Hexagonal NiAg3 from first principles

NiAg3 was built from PdAg3 (P63/mmc) by replacing Pd by Ni.

We optimised the atoms and lattice with plane-wave r2SCAN in VASP, keeping the symmetry. We then ran the hybrid HSE06 (VASP) and RPA@r2SCAN (VASP) on the result. For comparison we relaxed it with PBEsol (VASP).

Computing times, on virtual CPUs of a shared AMD EPYC server
Method | k-points | One run
r2SCAN (VASP) | 8×8×8 | not given
r2SCAN (GPAW) | 8×8×8 | 3.2 min on 8 CPUs
PBEsol (VASP) | 8×8×8 | not given
SCAN (VASP) | 8×8×8 | not given
HSE06 (VASP) | 8×8×8 | not given
HSEsol (VASP) | 8×8×8 | not given
RPA@r2SCAN (VASP) | n/a | not given
PBEsol+DMFT (w2dynamics) | 8×8×8 | not given
One run is the wall time to compute the 8-atom cell from scratch, at fixed geometry with those k-points, plus any analysis of its bands, orbitals and charges, which differs between methods. HSE06 (VASP) takes its exact exchange from every second k-point along each axis. HSEsol (VASP) takes its exact exchange from every second k-point along each axis. The RPA's time for a cell covers about twenty starts of its program, on the primitive cell and several k-meshes, which count as one run. DMFT's k-points and times are for primitive cells, which can have fewer atoms, and one run covers its bands and all the iterations of its loop.

The properties listed below are for a state with no moment on Ni. The RPA's numerical error is about 5 meV per atom in a crystal with a clear gap and 15 in one without, or at times three times that, so it doesn't resolve smaller differences. Its formation energies count from magnetic elements whose own energies can be 0.1 to 0.2 eV per atom off. HSE06 tends to make a metal's bands too wide and its moments too large, so a GGA is often nearer to measurement. The density of states is a broadened average over interpolated bands, and can be 20% or more from the value at the Fermi level itself.

The crystal is hexagonal (P63/mmc). Its primitive cell in fractional coordinates:
a, b, c = 5.611, 5.611, 4.564 Å; α, β, γ = 90°, 90°, 120°
Ni 0.3333 0.6667 0.75
Ni 0.6667 0.3333 0.25
Ag 0.83 0.66 0.75
Ag 0.17 0.34 0.25
Ag 0.17 0.83 0.25
Ag 0.83 0.17 0.75
Ag 0.34 0.17 0.75
Ag 0.66 0.83 0.25

Property | r2SCAN | HSE06 | PBEsol | RPA@r2SCAN
Formation energy (eV/atom) | 0.213 | n/a | 0.179 | 0.182
Volume per atom (Å³) | 15.55 | n/a | 15.05 | n/a
Density of states at E_F (states/eV per atom) | 0.47 | 0.29 | 0.51 | n/a

It has no band gap in r2SCAN, and the states at the Fermi level are mainly Ni d. It has none in HSE06 or HSEsol either. VdW-DF2 in the program VASP disagrees on the volume per atom, giving 17.90 Å³. Dynamical mean-field theory (PBEsol+DMFT in w2dynamics; U = 8.5 eV and J = 0.93 eV on Ni d) describes the paramagnet at 600 K. Such results depend on U and J. The paramagnet is a Fermi liquid. It has a mass enhancement of 2.4 and no large unscreened d moment.

At 0 K, the machine-learned potential SevenNet-l3i5 finds no imaginary vibration in a supercell of 64 atoms. In r2SCAN it is unstable against its elements.